Ba4ZrTiSn2O12 (I4/mmm)

This crystal was modelled from Pb2TiSnO6 (P4mm; itself made from PbTiO3 by substitution) by replacing Pb by Ba, then replacing 50% of the Ti by Zr in an ordered pattern.

How was it computed?
Our DFT code relaxed the cell in PBE, with our DFT code's soft PAW datasets, plane waves to 420 eV, Gaussian smearing of 0.02 eV. That geometry also served for the hybrid HSE06 (VASP). A copy was also relaxed with the machine-learned potential MACE-MPA-0+D3(BJ).

Computing times, on virtual CPUs of a shared Intel Xeon (Granite Rapids) server
Method | k-points | One run
PBE (our DFT code) | 4×4×4 | 32 s on 1 CPU
MS2 (VASP) | 4×4×4 | not given
HSE06 (VASP) | 2×2×2 | not given
MACE-MPA-0+D3(BJ) | n/a | under 1 s on 1 CPU
One run is the wall time to compute the 20-atom cell from scratch, at fixed geometry with those k-points, plus any analysis of its bands, orbitals and charges, which differs between methods.

Where are the atoms?
data_Ba4ZrTiSn2O12
_symmetry_space_group_name_H-M 'I4/mmm'
_symmetry_Int_Tables_number 139
_cell_length_a 5.872
_cell_length_b 5.872
_cell_length_c 16.547
_cell_angle_alpha 90
_cell_angle_beta 90
_cell_angle_gamma 90
loop_
_atom_site_label
_atom_site_fract_x
_atom_site_fract_y
_atom_site_fract_z
O1 0.2428 0.2428 0
O2 0 0 0.3744
O3 0 0 0.1209
O4 0.25 0.25 0.25
Zr1 0 0 0.5
Ti1 0 0 0
Sn1 0 0 0.2483
Ba1 0 0.5 0.1238

What does the calculation predict?
Property | PBE | HSE06 | MACE-MPA-0+D3(BJ)
Band gap (eV) | 1.93 | 3.35 | n/a
Formation energy (eV/atom) | −2.682 | n/a | −2.922
Volume per atom (Å³) | 14.26 | n/a | 14.14
Bulk modulus (GPa) | 146 | n/a | 147
Harmonic-mean electron mass (m_e) | 0.299 | n/a | n/a
Shear modulus (GPa) | 92 | n/a | 88

In PBE the gap is nearly direct in this ordered cell; the valence edge is mainly O p.

What is known of its stability?
At 0 K, PBE finds a vibration that is very soft or unstable.